Relaxed structures: KFeTi2O6

In KFeTi2O6, one O atom in 24 (site 3 of 3) was replaced by N, F or S. All runs used one cell of 40 atoms, in which the atoms and the lattice relaxed.

KFeTi2O6 (C2/c), spin-polarized, not the ground state, relaxed in r2SCAN:
{"group": "C2/c", "cell": {"a": 9.244, "b": 11.525, "c": 6.217, "beta": 112.61}, "sites": [["Fe", "4e", 0, 0.2007, 0.75], ["K", "4e", 0, 0.1049, 0.25], ["O", "8f", 0.079, 0.2827, 0.0267], ["O", "8f", 0.1182, 0.4607, 0.4444], ["O", "8f", 0.1473, 0.097, 0.7211], ["Ti", "8f", 0.1421, 0.422, 0.1593]]}

KFeTi2O6 (C2/c), spin-polarized, not the ground state, relaxed in PBEsol:
{"group": "C2/c", "cell": {"a": 9.205, "b": 11.473, "c": 6.211, "beta": 112.59}, "sites": [["Fe", "4e", 0, 0.1996, 0.75], ["K", "4e", 0, 0.105, 0.25], ["O", "8f", 0.0784, 0.282, 0.0248], ["O", "8f", 0.1174, 0.4601, 0.4438], ["O", "8f", 0.1478, 0.0968, 0.7214], ["Ti", "8f", 0.1403, 0.4219, 0.1577]]}

KFeTi2O6 (C2/c), spin-polarized, not the ground state, relaxed in HSE06:
{"group": "C2/c", "cell": {"a": 9.242, "b": 11.575, "c": 6.208, "beta": 112.34}, "sites": [["Fe", "4e", 0, 0.2021, 0.75], ["K", "4e", 0, 0.1044, 0.25], ["O", "8f", 0.0763, 0.2846, 0.0264], ["O", "8f", 0.1186, 0.4631, 0.4419], ["O", "8f", 0.1489, 0.0988, 0.7247], ["Ti", "8f", 0.1423, 0.4219, 0.158]]}

N substituting for O (site 3 of 3) in KFeTi2O6 (C2/c), 1 in 24, spin-polarized, not the ground state, relaxed in r2SCAN:
40
Lattice="-2.2613 -5.76 -5.7429 -2.2311 5.7572 -5.7517 9.2282 0.0239 0.0068" pbc="T T T"
O -3.661 -1.1 -10.214
K 4.116 1.239 -10.09
O 2.708 -1.099 -9.882
Ti -2 -0.891 -9.525
O 0.157 -0.45 -8.941
O -1.733 -2.504 -8.783
O -0.399 2.503 -8.464
O -2.304 0.449 -8.28
Ti -0.119 0.903 -7.7
N 4.294 1.241 -7.315
Fe -1.663 -3.445 -7.192
K 2.901 -1.202 -7.179
Fe 2.984 2.311 -7.191
O 1.542 1.134 -7.022
Ti 6.038 0.957 -6.64
O 3.581 -5.31 -6.062
O -1.001 0.46 -6.062
O 1.687 -3.265 -5.891
O 6.357 2.541 -5.873
O -1.577 -2.498 -5.608
O 3.072 3.245 -5.618
O 5.767 -0.421 -5.412
O 1.165 5.297 -5.426
Ti -1.307 -0.896 -4.84
Ti 3.315 4.856 -4.841
O 3.217 -1.135 -4.469
Fe 1.776 -2.317 -4.303
K 1.806 1.204 -4.321
Fe 6.41 3.482 -4.287
O 0.355 -1.114 -4.149
Ti 4.875 -0.894 -3.785
O 7.028 -0.438 -3.187
O 5.143 -2.502 -3.012
O 6.46 2.524 -2.709
O 4.579 0.458 -2.551
Ti 6.733 0.914 -1.958
O 2.022 1.112 -1.605
K 0.583 -1.204 -1.438
O 8.394 1.146 -1.279
Ti 3.68 0.894 -0.911

N substituting for O (site 3 of 3) in KFeTi2O6 (C2/c), 1 in 24, spin-polarized, not the ground state, relaxed in PBEsol:
40
Lattice="-2.2348 -5.7478 -5.7356 -2.2058 5.7344 -5.7335 9.1736 0.023 -0.0134" pbc="T T T"
O -3.62 -1.103 -10.193
K 4.122 1.223 -10.072
O 2.706 -1.106 -9.875
Ti -1.958 -0.895 -9.5
O 0.166 -0.465 -8.932
O -1.706 -2.509 -8.758
O -0.367 2.492 -8.457
O -2.267 0.452 -8.267
Ti -0.113 0.887 -7.696
N 4.279 1.242 -7.294
Fe -1.639 -3.451 -7.18
K 2.931 -1.21 -7.171
Fe 2.965 2.287 -7.186
O 1.557 1.099 -7.014
Ti 6.023 0.947 -6.643
O 3.565 -5.292 -6.072
O -0.986 0.457 -6.054
O 1.696 -3.249 -5.881
O 6.34 2.534 -5.873
O -1.559 -2.502 -5.608
O 3.034 3.233 -5.626
O 5.745 -0.434 -5.419
O 1.166 5.281 -5.414
Ti -1.303 -0.9 -4.841
Ti 3.286 4.837 -4.845
O 3.215 -1.139 -4.466
Fe 1.776 -2.305 -4.303
K 1.805 1.194 -4.313
Fe 6.373 3.475 -4.303
O 0.358 -1.117 -4.142
Ti 4.875 -0.896 -3.782
O 6.99 -0.445 -3.203
O 5.14 -2.507 -3.008
O 6.425 2.516 -2.736
O 4.561 0.457 -2.558
Ti 6.684 0.908 -1.98
O 2.019 1.112 -1.611
K 0.592 -1.201 -1.438
O 8.343 1.137 -1.289
Ti 3.676 0.897 -0.911

F substituting for O (site 3 of 3) in KFeTi2O6 (C2/c), 1 in 24, spin-polarized, not the ground state, relaxed in r2SCAN:
40
Lattice="-2.2549 -5.7514 -5.7405 -2.2218 5.7604 -5.7623 9.2543 0.0265 -0.0158" pbc="T T T"
Ti 1.101 -0.865 -10.562
O -3.63 -1.149 -10.253
K 4.211 1.243 -10.066
O 2.777 -1.028 -9.877
Ti -1.977 -0.896 -9.552
O 0.171 -0.442 -8.942
O -1.72 -2.479 -8.749
O -0.342 2.526 -8.492
O -2.333 0.488 -8.349
Ti -0.067 0.926 -7.714
F 4.432 1.108 -7.394
Fe -1.66 -3.452 -7.175
K 2.971 -1.178 -7.193
Fe 2.879 2.504 -7.167
O 1.539 1.122 -7.005
Ti 6.249 0.901 -6.641
O 3.597 -5.299 -6.083
O -1.085 0.468 -6.097
O 6.297 2.537 -5.956
O 1.712 -3.249 -5.916
O -1.581 -2.509 -5.573
O 5.762 -0.411 -5.487
O 3.125 3.253 -5.491
O 1.188 5.293 -5.446
Ti -1.294 -0.917 -4.816
O 3.217 -1.089 -4.519
Fe 1.806 -2.303 -4.329
K 1.851 1.231 -4.292
Fe 6.412 3.483 -4.337
O 0.368 -1.086 -4.173
Ti 4.877 -0.894 -3.821
O 7.038 -0.436 -3.232
O 5.151 -2.497 -3.115
O 6.47 2.51 -2.762
O 4.583 0.443 -2.561
Ti 6.741 0.915 -1.978
O 2.023 1.105 -1.59
K 0.59 -1.202 -1.45
O 8.403 1.142 -1.297
Ti 3.697 0.89 -0.92

F substituting for O (site 3 of 3) in KFeTi2O6 (C2/c), 1 in 24, spin-polarized, not the ground state, relaxed in PBEsol:
40
Lattice="-2.236 -5.7333 -5.73 -2.214 5.7461 -5.7513 9.2142 0.0176 -0.0217" pbc="T T T"
Ti 1.079 -0.863 -10.572
O -3.612 -1.116 -10.214
K 4.159 1.23 -10.091
O 2.742 -1.051 -9.877
Ti -1.954 -0.887 -9.527
O 0.182 -0.428 -8.936
O -1.693 -2.47 -8.737
O -0.332 2.528 -8.472
O -2.282 0.502 -8.315
Ti -0.093 0.926 -7.717
F 4.418 1.099 -7.398
Fe -1.642 -3.439 -7.167
K 2.943 -1.211 -7.191
Fe 2.865 2.423 -7.171
O 1.544 1.111 -6.996
Ti 6.249 0.903 -6.617
O 3.589 -5.275 -6.071
O -1.061 0.484 -6.073
O 1.712 -3.239 -5.891
O 6.281 2.538 -5.949
O -1.58 -2.498 -5.57
O 3.087 3.233 -5.553
O 5.747 -0.402 -5.463
O 1.183 5.27 -5.437
Ti -1.292 -0.913 -4.807
O 3.23 -1.1 -4.507
Fe 1.804 -2.288 -4.318
K 1.85 1.218 -4.274
Fe 6.385 3.476 -4.333
O 0.372 -1.082 -4.163
Ti 4.88 -0.895 -3.798
O 7.005 -0.456 -3.223
O 5.14 -2.508 -3.063
O 6.439 2.501 -2.769
O 4.569 0.441 -2.559
Ti 6.705 0.909 -1.988
O 2.021 1.104 -1.587
K 0.592 -1.191 -1.442
O 8.366 1.133 -1.31
Ti 3.689 0.888 -0.912

F substituting for O (site 3 of 3) in KFeTi2O6 (C2/c), 1 in 24, spin-polarized, not the ground state, relaxed in HSE06:
40
Lattice="-2.2733 -5.7702 -5.7527 -2.2469 5.7853 -5.778 9.2732 0.0213 0.0118" pbc="T T T"
Ti 1.087 -0.866 -10.566
O -3.652 -1.186 -10.257
K 4.195 1.241 -10.057
O 2.766 -1.05 -9.896
Ti -2.011 -0.895 -9.56
O 0.15 -0.409 -8.965
O -1.724 -2.462 -8.754
O -0.387 2.529 -8.5
O -2.382 0.461 -8.359
Ti -0.067 0.936 -7.72
F 4.44 1.11 -7.376
Fe -1.682 -3.449 -7.19
K 2.947 -1.166 -7.192
Fe 2.853 2.597 -7.186
O 1.501 1.119 -7.008
Ti 6.232 0.895 -6.629
O 3.602 -5.355 -6.103
O -1.114 0.439 -6.13
O 1.729 -3.286 -5.904
O 6.32 2.515 -5.932
O -1.623 -2.494 -5.592
O 5.747 -0.392 -5.47
O 3.07 3.299 -5.441
O 1.152 5.356 -5.435
Ti -1.305 -0.918 -4.837
O 3.202 -1.107 -4.501
Fe 1.798 -2.328 -4.322
K 1.854 1.237 -4.301
Fe 6.414 3.474 -4.316
O 0.345 -1.119 -4.199
Ti 4.862 -0.897 -3.82
O 5.178 -2.487 -3.166
O 7.052 -0.407 -3.239
O 6.446 2.491 -2.745
O 4.571 0.404 -2.533
Ti 6.755 0.91 -1.967
O 2.033 1.137 -1.566
K 0.597 -1.2 -1.441
O 8.412 1.161 -1.302
Ti 3.698 0.891 -0.902

S substituting for O (site 3 of 3) in KFeTi2O6 (C2/c), 1 in 24, spin-polarized, not the ground state, relaxed in r2SCAN:
40
Lattice="-2.3881 -5.688 -5.7064 -2.3863 5.8886 -5.9083 9.4638 0.0017 0.1429" pbc="T T T"
Ti 1.002 -0.643 -10.647
O -3.819 -0.993 -10.24
K 4.07 1.44 -10.221
O 2.685 -0.932 -10.016
Ti -2.151 -0.764 -9.594
O 0.162 -0.189 -8.995
O -1.743 -2.329 -8.791
O -0.611 2.741 -8.562
O -2.336 0.578 -8.325
Ti -0.298 1.139 -7.795
K 2.162 -1.279 -7.363
S 4.217 0.829 -7.311
Fe -1.744 -3.3 -7.208
Fe 2.776 2.523 -7.223
O 1.262 1.466 -6.974
Ti 6.353 0.926 -6.442
O -1.133 0.509 -6.114
O 3.638 -5.186 -5.974
O 1.593 -3.257 -5.796
O 6.467 2.577 -5.814
O -1.588 -2.411 -5.586
O 3.029 3.45 -5.649
O 1.129 5.432 -5.492
O 6.014 -0.377 -5.175
Ti -1.33 -0.816 -4.804
O 3.28 -1.138 -4.465
Fe 1.779 -2.239 -4.258
K 1.992 1.272 -4.34
O 0.383 -0.987 -4.206
Fe 6.531 3.586 -4.233
Ti 4.901 -0.891 -3.724
O 7.31 -0.397 -2.982
O 5.22 -2.462 -2.935
O 6.471 2.564 -2.703
O 4.629 0.444 -2.476
Ti 6.898 1.011 -1.877
O 2.018 1.093 -1.559
K 0.324 -1.15 -1.462
O 8.561 1.354 -1.233
Ti 3.684 0.853 -0.87

S substituting for O (site 3 of 3) in KFeTi2O6 (C2/c), 1 in 24, spin-polarized, not the ground state, relaxed in PBEsol:
40
Lattice="-2.3217 -5.69 -5.7647 -2.3703 5.8194 -5.8765 9.3898 -0.039 0.1058" pbc="T T T"
O -3.742 -1.01 -10.265
O 2.683 -1.063 -10.064
Ti -2.075 -0.81 -9.607
O 0.2 -0.307 -9.031
O -1.712 -2.393 -8.826
O -0.506 2.633 -8.577
O -2.242 0.506 -8.32
Ti -0.242 1.018 -7.825
S 4.313 0.895 -7.529
K 2.343 -1.292 -7.389
Fe -1.688 -3.361 -7.255
Fe 2.776 2.425 -7.247
O 1.328 1.294 -6.988
Ti 6.362 0.86 -6.479
O -1.082 0.445 -6.111
O 3.681 -5.22 -6.038
O 1.676 -3.248 -5.821
O 6.471 2.496 -5.802
O 2.98 3.336 -5.67
O -1.621 -2.463 -5.645
O 1.143 5.362 -5.461
O 5.93 -0.445 -5.271
Ti 3.326 4.925 -4.938
Ti -1.347 -0.888 -4.829
K 6.153 -4.418 -4.492
O 3.239 -1.075 -4.469
Fe 1.801 -2.246 -4.278
K 1.857 1.237 -4.347
O 0.339 -1.088 -4.177
Fe 6.494 3.516 -4.246
Ti 4.883 -0.876 -3.733
O 7.155 -0.478 -3.082
O 5.1 -2.465 -2.969
O 6.471 2.514 -2.711
O 4.639 0.454 -2.468
Ti 6.822 0.923 -1.936
O 2.051 1.103 -1.55
K 0.46 -1.18 -1.441
O 8.519 1.198 -1.33
Ti 3.71 0.866 -0.851

S substituting for O (site 3 of 3) in KFeTi2O6 (C2/c), 1 in 24, spin-polarized, not the ground state, relaxed in HSE06:
40
Lattice="-2.4915 -5.7875 -5.7088 -2.4453 5.8963 -5.8342 9.6053 0.0403 0.2169" pbc="T T T"
Ti 0.971 -0.72 -10.546
O -3.989 -1.137 -10.15
O 2.658 -1.035 -9.969
K 4.173 1.389 -9.972
Ti -2.333 -0.858 -9.529
O 0.178 -0.197 -8.913
O -1.836 -2.379 -8.72
O -0.742 2.651 -8.521
O -2.468 0.473 -8.261
Ti -0.333 1.1 -7.729
K 2.211 -1.294 -7.294
Fe -1.839 -3.324 -7.12
Fe 2.743 2.568 -7.086
S 4.211 0.868 -7.048
O 1.201 1.521 -6.926
O 6.198 -4.294 -6.743
Ti 6.42 0.915 -6.311
O -1.2 0.458 -6.087
O 1.551 -3.352 -5.851
O 6.582 2.568 -5.735
O -1.673 -2.433 -5.503
O 2.981 3.5 -5.508
O 1.056 5.497 -5.369
O 6.093 -0.338 -4.997
Ti -1.347 -0.842 -4.757
O 3.271 -1.296 -4.495
Fe 1.734 -2.351 -4.3
O 0.383 -1.049 -4.259
K 1.997 1.234 -4.256
Fe 6.602 3.569 -4.149
Ti 4.833 -0.937 -3.712
O 5.302 -2.43 -2.873
O 7.59 -0.301 -2.845
O 6.54 2.53 -2.629
O 4.47 0.351 -2.483
Ti 7.111 1.064 -1.755
K 0.338 -1.152 -1.489
O 1.976 1.126 -1.473
Ti 3.656 0.857 -0.863
O 6.1 0.459 -0.295
